Relaxed structures: CoNi2Cu

Films of CoNi2Cu with (11-20) faces were cut to different thicknesses. Each has the bulk's composition, and bare surfaces. The in-plane lattice was held at the bulk's, and all atoms relaxed.

CoNi2Cu (R-3m), spin-polarized, relaxed in r2SCAN:
{"group": "R-3m", "cell": {"a": 2.47, "c": 24.488}, "sites": [["Co", "3a", 0, 0, 0], ["Cu", "3b", 0, 0, 0.5], ["Ni", "6c", 0, 0, 0.2515]]}

CoNi2Cu (R-3m), spin-polarized, relaxed in r2SCAN+rVV10:
{"group": "R-3m", "cell": {"a": 2.461, "c": 24.387}, "sites": [["Co", "3a", 0, 0, 0], ["Cu", "3b", 0, 0, 0.5], ["Ni", "6c", 0, 0, 0.2514]]}

The (11-20) surface of CoNi2Cu (R-3m), 3.7 Å film, spin-polarized, relaxed in r2SCAN:
12
Lattice="8.2859 0.0106 0 -0.7415 4.2129 0 0 0 15.4617" pbc="T T F"
Cu 4.143 0.005 6.514
Ni 1.841 1.072 6.597
Co -0.371 2.106 6.635
Ni 5.703 3.151 6.597
Co 0 0 7.731
Ni 6.036 1.048 7.731
Cu 3.772 2.112 7.731
Ni 1.508 3.175 7.731
Co -0.371 2.106 8.826
Cu 4.143 0.005 8.948
Ni 1.841 1.072 8.865
Ni 5.703 3.151 8.865

The (11-20) surface of CoNi2Cu (R-3m), 3.7 Å film, spin-polarized, relaxed in PBEsol:
12
Lattice="8.199 0 0 -0.7391 4.1993 0 0 0 15.4617" pbc="T T F"
Cu 4.099 0 6.507
Ni 1.809 1.054 6.589
Co -0.37 2.1 6.625
Ni 5.651 3.145 6.589
Co 0 0 7.731
Ni 5.98 1.045 7.731
Cu 3.73 2.1 7.731
Ni 1.48 3.154 7.731
Co -0.37 2.1 8.837
Ni 1.809 1.054 8.873
Ni 5.651 3.145 8.873
Cu 4.099 0 8.954

The (11-20) surface of CoNi2Cu (R-3m), 3.7 Å film, spin-polarized, relaxed in r2SCAN+rVV10:
12
Lattice="8.2521 0.0097 0 -0.739 4.1983 0 0 0 15.4617" pbc="T T F"
Cu 4.126 0.005 6.513
Ni 1.835 1.067 6.596
Co -0.369 2.099 6.635
Ni 5.678 3.141 6.596
Co 0 0 7.731
Ni 6.009 1.045 7.731
Cu 3.757 2.104 7.731
Ni 1.504 3.163 7.731
Co -0.369 2.099 8.827
Cu 4.126 0.005 8.949
Ni 1.835 1.067 8.866
Ni 5.678 3.141 8.866

The (11-20) surface of CoNi2Cu (R-3m), 4.9 Å film, spin-polarized, relaxed in r2SCAN:
16
Lattice="8.2859 0.0106 0 -0.7415 4.2129 0 0 0 16.6926" pbc="T T F"
Cu 4.143 0.005 6.514
Ni 1.825 1.071 6.609
Ni 5.719 3.153 6.609
Co -0.371 2.106 6.664
Co 0 0 7.676
Ni 6.045 1.053 7.676
Cu 3.772 2.112 7.672
Ni 1.5 3.171 7.676
Cu 4.143 0.005 9.02
Ni 1.87 1.064 9.016
Co -0.371 2.106 9.017
Ni 5.674 3.159 9.016
Co 0 0 10.029
Ni 6.09 1.046 10.084
Ni 1.454 3.177 10.084
Cu 3.772 2.112 10.179

The (11-20) surface of CoNi2Cu (R-3m), 4.9 Å film, spin-polarized, relaxed in PBEsol:
16
Lattice="8.199 0 0 -0.7391 4.1993 0 0 0 16.6926" pbc="T T F"
Cu 4.099 0 6.519
Ni 1.801 1.06 6.604
Ni 5.659 3.14 6.604
Co -0.37 2.1 6.658
Co 0 0 7.691
Ni 5.987 1.043 7.689
Cu 3.73 2.1 7.673
Ni 1.472 3.157 7.689
Cu 4.099 0 9.019
Ni 1.842 1.057 9.004
Co -0.37 2.1 9.001
Ni 5.618 3.142 9.004
Co 0 0 10.034
Ni 6.028 1.04 10.089
Ni 1.432 3.159 10.089
Cu 3.73 2.1 10.174

The (11-20) surface of CoNi2Cu (R-3m), 4.9 Å film, spin-polarized, relaxed in r2SCAN+rVV10:
16
Lattice="8.2521 0.0097 0 -0.739 4.1983 0 0 0 16.6926" pbc="T T F"
Cu 4.126 0.005 6.513
Ni 1.82 1.066 6.607
Ni 5.694 3.142 6.607
Co -0.369 2.099 6.661
Co 0 0 7.679
Ni 6.019 1.049 7.681
Cu 3.757 2.104 7.676
Ni 1.494 3.159 7.681
Cu 4.126 0.005 9.017
Ni 1.864 1.06 9.012
Co -0.369 2.099 9.014
Ni 5.649 3.148 9.012
Co 0 0 10.031
Ni 6.063 1.043 10.086
Ni 1.45 3.165 10.086
Cu 3.757 2.104 10.179

The (11-20) surface of CoNi2Cu (R-3m), 6.2 Å film, spin-polarized, relaxed in r2SCAN:
20
Lattice="8.2859 0.0106 0 -0.7415 4.2129 0 0 0 17.9235" pbc="T T F"
Cu 4.143 0.005 6.494
Ni 1.826 1.063 6.614
Co -0.371 2.106 6.637
Ni 5.719 3.161 6.614
Co 0 0 7.699
Ni 6.048 1.056 7.684
Cu 3.772 2.112 7.667
Ni 1.497 3.168 7.684
Cu 4.143 0.005 8.962
Ni 1.857 1.054 8.962
Co -0.371 2.106 8.962
Ni 5.687 3.17 8.962
Co 0 0 10.224
Ni 6.048 1.056 10.239
Ni 1.497 3.168 10.239
Cu 3.772 2.112 10.256
Ni 1.826 1.063 11.31
Co -0.371 2.106 11.287
Ni 5.719 3.161 11.31
Cu 4.143 0.005 11.43

The (11-20) surface of CoNi2Cu (R-3m), 6.2 Å film, spin-polarized, relaxed in PBEsol:
20
Lattice="8.199 0 0 -0.7391 4.1993 0 0 0 17.9235" pbc="T T F"
Cu 4.099 0 6.498
Ni 1.8 1.051 6.611
Co -0.37 2.1 6.643
Ni 5.659 3.149 6.611
Co 0 0 7.722
Ni 5.989 1.049 7.695
Cu 3.73 2.1 7.669
Ni 1.471 3.151 7.695
Cu 4.099 0 8.962
Ni 1.839 1.053 8.962
Co -0.37 2.1 8.962
Ni 5.621 3.147 8.962
Co 0 0 10.202
Ni 5.989 1.049 10.228
Ni 1.471 3.151 10.228
Cu 3.73 2.1 10.255
Ni 1.8 1.051 11.313
Co -0.37 2.1 11.28
Ni 5.659 3.149 11.313
Cu 4.099 0 11.425

The (11-20) surface of CoNi2Cu (R-3m), 6.2 Å film, spin-polarized, relaxed in r2SCAN+rVV10:
20
Lattice="8.2521 0.0097 0 -0.739 4.1983 0 0 0 17.9235" pbc="T T F"
Cu 4.126 0.005 6.496
Ni 1.821 1.058 6.615
Co -0.369 2.099 6.636
Ni 5.692 3.15 6.615
Co 0 0 7.703
Ni 6.022 1.052 7.69
Cu 3.757 2.104 7.674
Ni 1.491 3.156 7.69
Cu 4.126 0.005 8.962
Ni 1.85 1.049 8.962
Co -0.369 2.099 8.962
Ni 5.663 3.159 8.962
Co 0 0 10.221
Ni 6.022 1.052 10.233
Cu 3.757 2.104 10.25
Ni 1.491 3.156 10.233
Ni 1.821 1.058 11.309
Co -0.369 2.099 11.287
Ni 5.692 3.15 11.309
Cu 4.126 0.005 11.427

The (11-20) surface of CoNi2Cu (R-3m), 7.4 Å film, spin-polarized, relaxed in r2SCAN:
24
Lattice="8.2859 0.0106 0 -0.7415 4.2129 0 0 0 19.1544" pbc="T T F"
Cu 4.143 0.005 6.5
Ni 1.834 1.068 6.607
Ni 5.71 3.155 6.607
Co -0.371 2.106 6.659
Co 0 0 7.681
Ni 6.053 1.049 7.702
Cu 3.772 2.112 7.662
Ni 1.491 3.175 7.702
Cu 4.143 0.005 8.965
Ni 1.857 1.064 8.954
Co -0.371 2.106 9
Ni 5.688 3.16 8.954
Co 0 0 10.155
Ni 6.058 1.053 10.201
Cu 3.772 2.112 10.19
Ni 1.486 3.17 10.201
Cu 4.143 0.005 11.492
Ni 1.862 1.068 11.452
Co -0.371 2.106 11.473
Ni 5.683 3.155 11.452
Co 0 0 12.496
Ni 6.081 1.049 12.547
Ni 1.464 3.174 12.547
Cu 3.772 2.112 12.654

The (11-20) surface of CoNi2Cu (R-3m), 7.4 Å film, spin-polarized, relaxed in PBEsol:
24
Lattice="8.199 0 0 -0.7391 4.1993 0 0 0 19.1544" pbc="T T F"
Cu 4.099 0 6.506
Ni 1.801 1.057 6.604
Ni 5.659 3.142 6.604
Co -0.37 2.1 6.664
Co 0 0 7.7
Ni 5.992 1.043 7.716
Cu 3.73 2.1 7.665
Ni 1.468 3.156 7.716
Cu 4.099 0 8.966
Ni 1.833 1.055 8.961
Co -0.37 2.1 8.987
Ni 5.626 3.144 8.961
Co 0 0 10.167
Ni 5.996 1.045 10.194
Cu 3.73 2.1 10.189
Ni 1.464 3.155 10.194
Ni 1.838 1.056 11.438
Ni 5.622 3.143 11.438
Cu 4.099 0 11.49
Co -0.37 2.1 11.454
Co 0 0 12.491
Ni 6.028 1.043 12.551
Cu 3.73 2.1 12.649
Ni 1.432 3.157 12.551

The (11-20) surface of CoNi2Cu (R-3m), 7.4 Å film, spin-polarized, relaxed in r2SCAN+rVV10:
24
Lattice="8.2521 0.0097 0 -0.739 4.1983 0 0 0 19.1544" pbc="T T F"
Cu 4.126 0.005 6.503
Ni 1.829 1.063 6.609
Ni 5.685 3.145 6.609
Co -0.369 2.099 6.659
Co 0 0 7.687
Ni 6.027 1.045 7.708
Cu 3.757 2.104 7.67
Ni 1.486 3.163 7.708
Cu 4.126 0.005 8.966
Ni 1.85 1.059 8.955
Co -0.369 2.099 8.999
Ni 5.663 3.149 8.955
Co 0 0 10.155
Ni 6.032 1.05 10.199
Cu 3.757 2.104 10.188
Ni 1.481 3.158 10.199
Ni 1.855 1.064 11.446
Ni 5.658 3.144 11.446
Cu 4.126 0.005 11.485
Co -0.369 2.099 11.467
Co 0 0 12.496
Ni 6.054 1.046 12.545
Ni 1.459 3.162 12.545
Cu 3.757 2.104 12.651
